Relaxed structures: Sc3BiSeS5

In Sc3BiSeS5, every S atom was replaced by O or Te. Each began in the structure of Sc3BiSeS5, and the atoms and the lattice relaxed within its symmetry.

Sc3BiSeO5 (P21/m), relaxed in PBEsol (VASP) (doubtful: the result may have an error that comes from the set-up or the analysis):
{"group": "P2_1/m", "cell": {"a": 9.062, "b": 3.514, "c": 9.903, "beta": 114.08}, "sites": [["Bi", "2e", 0.1387, 0.25, 0.947], ["O", "2e", 0.1221, 0.75, 0.0803], ["O", "2e", 0.2936, 0.25, 0.6587], ["O", "2e", 0.3717, 0.75, 0.9199], ["O", "2e", 0.3822, 0.75, 0.4742], ["O", "2e", 0.4038, 0.25, 0.1902], ["Sc", "2e", 0.2051, 0.75, 0.5666], ["Sc", "2e", 0.3634, 0.25, 0.3688], ["Sc", "2e", 0.4811, 0.25, 0.8624], ["Se", "2e", 0.0406, 0.25, 0.3359]]}

Sc3BiTe5Se (P21/m), relaxed in PBEsol (VASP) (doubtful: the result may have an error that comes from the set-up or the analysis):
{"group": "P2_1/m", "cell": {"a": 12.08, "b": 4.14, "c": 12.485, "beta": 113.36}, "sites": [["Bi", "2e", 0.1969, 0.25, 0.0108], ["Sc", "2e", 0.0503, 0.75, 0.3099], ["Sc", "2e", 0.3393, 0.25, 0.4266], ["Sc", "2e", 0.4046, 0.75, 0.8303], ["Se", "2e", 0.2518, 0.75, 0.2772], ["Te", "2e", 0.0063, 0.75, 0.8796], ["Te", "2e", 0.1233, 0.25, 0.4729], ["Te", "2e", 0.222, 0.25, 0.7754], ["Te", "2e", 0.4143, 0.75, 0.0712], ["Te", "2e", 0.4382, 0.75, 0.6122]]}
